Relaxed structures: SnSSe

In SnSSe, one Se atom in 12 (site 2 of 3) was replaced by P, As or Te. All runs used one cell of 36 atoms, in which the atoms and the lattice relaxed.

P substituting for Se (site 2 of 3) in SnSSe (P3m1), 1 in 12, spin-polarized, relaxed in PBE+D3(BJ) (VASP):
{"group": "P3m1", "cell": {"a": 7.468, "c": 17.945}, "sites": [["P", "1a", 0, 0, 0.9141], ["S", "1a", 0, 0, 0.2564], ["S", "1a", 0, 0, 0.5756], ["S", "1c", "2/3", "1/3", 0.4188], ["S", "3d", 0.0009, 0.5004, 0.5761], ["S", "3d", 0.167, 0.3339, 0.4184], ["S", "3d", 0.5005, 0.001, 0.2564], ["Se", "1c", "2/3", "1/3", 0.0887], ["Se", "1c", "2/3", "1/3", 0.7475], ["Se", "3d", 0.0021, 0.5011, 0.9102], ["Se", "3d", 0.1658, 0.3317, 0.748], ["Se", "3d", 0.1694, 0.3387, 0.0953], ["Sn", "1b", "1/3", "2/3", 0.0023], ["Sn", "1b", "1/3", "2/3", 0.3371], ["Sn", "1b", "1/3", "2/3", 0.6583], ["Sn", "3d", 0.3239, 0.1619, 0.0011], ["Sn", "3d", 0.3332, 0.1666, 0.6572], ["Sn", "3d", 0.3335, 0.1667, 0.3378]]}

As substituting for Se (site 2 of 3) in SnSSe (P3m1), 1 in 12, spin-polarized, relaxed in PBE+D3(BJ) (VASP):
{"group": "P3m1", "cell": {"a": 7.479, "c": 17.957}, "sites": [["As", "1a", 0, 0, 0.9073], ["S", "1a", 0, 0, 0.2566], ["S", "1a", 0, 0, 0.5755], ["S", "1c", "2/3", "1/3", 0.4185], ["S", "3d", 0.0001, 0.5, 0.5757], ["S", "3d", 0.1669, 0.3338, 0.4183], ["S", "3d", 0.5004, 0.0008, 0.2566], ["Se", "1c", "2/3", "1/3", 0.0906], ["Se", "1c", "2/3", "1/3", 0.747], ["Se", "3d", 0.0006, 0.5003, 0.9111], ["Se", "3d", 0.1665, 0.3331, 0.7473], ["Se", "3d", 0.1699, 0.3397, 0.0957], ["Sn", "1b", "1/3", "2/3", 0.0019], ["Sn", "1b", "1/3", "2/3", 0.3372], ["Sn", "1b", "1/3", "2/3", 0.6569], ["Sn", "3d", 0.3263, 0.1632, 0.0034], ["Sn", "3d", 0.3333, 0.1666, 0.6569], ["Sn", "3d", 0.3334, 0.1667, 0.3377]]}

Te substituting for Se (site 2 of 3) in SnSSe (P3m1), 1 in 12, relaxed in PBE+D3(BJ) (VASP):
{"group": "P3m1", "cell": {"a": 7.533, "c": 17.926}, "sites": [["S", "1a", 0, 0, 0.2566], ["S", "1a", 0, 0, 0.5744], ["S", "1c", "2/3", "1/3", 0.4173], ["S", "3d", 0.0003, 0.5002, 0.2567], ["S", "3d", 0.1666, 0.3332, 0.4176], ["S", "3d", 0.5011, 0.0022, 0.5734], ["Se", "1c", "2/3", "1/3", 0.0971], ["Se", "1c", "2/3", "1/3", 0.7451], ["Se", "3d", 0.1673, 0.3345, 0.0965], ["Se", "3d", 0.1684, 0.3368, 0.7442], ["Se", "3d", 0.5008, 0.0017, 0.9162], ["Sn", "1b", "1/3", "2/3", 0.0054], ["Sn", "1b", "1/3", "2/3", 0.3374], ["Sn", "1b", "1/3", "2/3", 0.6525], ["Sn", "3d", 0.3333, 0.1667, 0.3372], ["Sn", "3d", 0.3336, 0.1668, 0.6552], ["Sn", "3d", 0.335, 0.1675, 0.0069], ["Te", "1a", 0, 0, 0.9026]]}
